Relaxed structures: La3CuSnS7

In La3CuSnS7, every Sn atom was replaced by Ti or Pb. Each began in the structure of La3CuSnS7, and the atoms and the lattice relaxed within its symmetry.

La3CuSnS7 (P63), relaxed in HSE06:
{"group": "P6_3", "cell": {"a": 10.335, "c": 6.086}, "sites": [["Cu", "2a", 0, 0, 0.0444], ["La", "6c", 0.1326, 0.3563, 0.9986], ["S", "2b", "1/3", "2/3", 0.8085], ["S", "6c", 0.0932, 0.5769, 0.2561], ["S", "6c", 0.0952, 0.2509, 0.5287], ["Sn", "2b", "1/3", "2/3", 0.4222]]}

La3CuSnS7 (P63), relaxed in PBEsol:
{"group": "P6_3", "cell": {"a": 10.233, "c": 5.968}, "sites": [["Cu", "2a", 0, 0, 0.0324], ["La", "6c", 0.1331, 0.3563, 0.0022], ["S", "2b", "1/3", "2/3", 0.8206], ["S", "6c", 0.0883, 0.5743, 0.2586], ["S", "6c", 0.0945, 0.25, 0.5215], ["Sn", "2b", "1/3", "2/3", 0.4256]]}

La3CuTiS7 (P63), relaxed in PBEsol:
{"group": "P6_3", "cell": {"a": 10.228, "c": 5.836}, "sites": [["Cu", "2a", 0, 0, 0.0235], ["La", "6c", 0.1281, 0.3576, 0.0022], ["S", "2b", "1/3", "2/3", 0.8052], ["S", "6c", 0.0884, 0.2485, 0.5134], ["S", "6c", 0.1014, 0.5821, 0.2757], ["Ti", "2b", "1/3", "2/3", 0.4226]]}

La3CuTiS7 (P63), relaxed in r2SCAN:
{"group": "P6_3", "cell": {"a": 10.362, "c": 5.963}, "sites": [["Cu", "2a", 0, 0, 0.0287], ["La", "6c", 0.1275, 0.3572, 0.0013], ["S", "2b", "1/3", "2/3", 0.7969], ["S", "6c", 0.0878, 0.2469, 0.5183], ["S", "6c", 0.1043, 0.5833, 0.2735], ["Ti", "2b", "1/3", "2/3", 0.4205]]}

La3CuPbS7 (P63), relaxed in r2SCAN:
{"group": "P6_3", "cell": {"a": 10.263, "c": 6.339}, "sites": [["Cu", "2a", 0, 0, 0.0655], ["La", "6c", 0.1439, 0.3583, 0.9875], ["Pb", "2b", "1/3", "2/3", 0.4207], ["S", "2b", "1/3", "2/3", 0.8093], ["S", "6c", 0.0821, 0.5655, 0.2445], ["S", "6c", 0.1036, 0.2505, 0.5446]]}
